YMoO4 (C2/c)

YMoO4 was built from YWO4 (C2) by replacing W by Mo.

Method
Our DFT code relaxed the cell in r2SCAN, with our DFT code's soft PAW datasets, plane waves to 500 eV, Gaussian smearing of 0.1 eV. A copy was also relaxed with PBEsol (our DFT code) and the machine-learned potential MACE-MPA-0.

Computing times, on virtual CPUs of a shared AMD EPYC server
Method | k-points | One run
r2SCAN (our DFT code) | 7×7×8 | 2.1 min on 2 CPUs
PBEsol (our DFT code) | 7×7×8 | 1.7 min on 1 CPU
r2SCAN (our DFT code, second run) | 7×7×8 | 2.7 min on 6 CPUs
OFR2 (VASP) | 7×7×8 | not given
HSE03 (our DFT code) | 7×7×8 | 96 s on 16 CPUs
HSE06 (our DFT code) | 7×7×8 | 1.9 min on 16 CPUs
MACE-MPA-0 | n/a | under 1 s on 1 CPU
PBEsol+DMFT (w2dynamics) | 8×8×8 | not given
One run is the wall time to compute the 12-atom cell from scratch, at fixed geometry with those k-points, plus any analysis of its bands, orbitals and charges, which differs between methods. DMFT's k-points and times are for primitive cells, which can have fewer atoms, and one run covers its bands and all the iterations of its loop.

r2SCAN often misses the gap of magnetic compounds like this one. The density of states is a broadened average over interpolated bands, and can be 20% or more from the value at the Fermi level itself. Bulk YMoO4 was computed with parallel spins. At its relaxed geometry under PBEsol, the lower of two antiparallel starts ends within 15 meV per magnetic atom, so the true order is left open.

Structure
data_YMoO4
_symmetry_space_group_name_H-M 'C2/c'
_symmetry_Int_Tables_number 15
_cell_length_a 6.953
_cell_length_b 11.007
_cell_length_c 5.057
_cell_angle_alpha 90
_cell_angle_beta 131.01
_cell_angle_gamma 90
loop_
_atom_site_label
_atom_site_fract_x
_atom_site_fract_y
_atom_site_fract_z
O1 0.1462 0.2063 0.1424
O2 0.2436 0.0338 0.7046
Y1 0 0.6315 0.25
Mo1 0 0.1005 0.25

Stability
At 0 K, r2SCAN finds no imaginary vibration at the zone centre.

Properties
Formation energy (eV/atom): r2SCAN gives −2.927, PBEsol gives −2.728
Spin moment per atom (μB): r2SCAN gives 0.17, PBEsol gives 0.16
Volume per atom (Å³): r2SCAN gives 12.17, PBEsol gives 11.91, MACE-MPA-0 gives 12.71
Bulk modulus (GPa): PBEsol gives 165, MACE-MPA-0 gives 144
Density of states within 0.4 eV of E_F (states/eV per atom): r2SCAN gives 0.19, PBEsol gives 0.33
Shear modulus (GPa): PBEsol gives 72, MACE-MPA-0 gives 57

It has no band gap in r2SCAN, and the states at the Fermi level are mainly Mo d. Dynamical mean-field theory (PBEsol+DMFT in w2dynamics; U = 3.7 eV and J = 0.53 eV on Mo d; a static U of 8 eV on O p) describes the paramagnet at 600 K. Such results depend on U and J, and some true Mott insulators stay metals. The paramagnet is a metal whose quasiparticles are damped, so its mass enhancement is rough. It has a mass enhancement of 3.2 and unscreened d moments of up to 0.9 μB.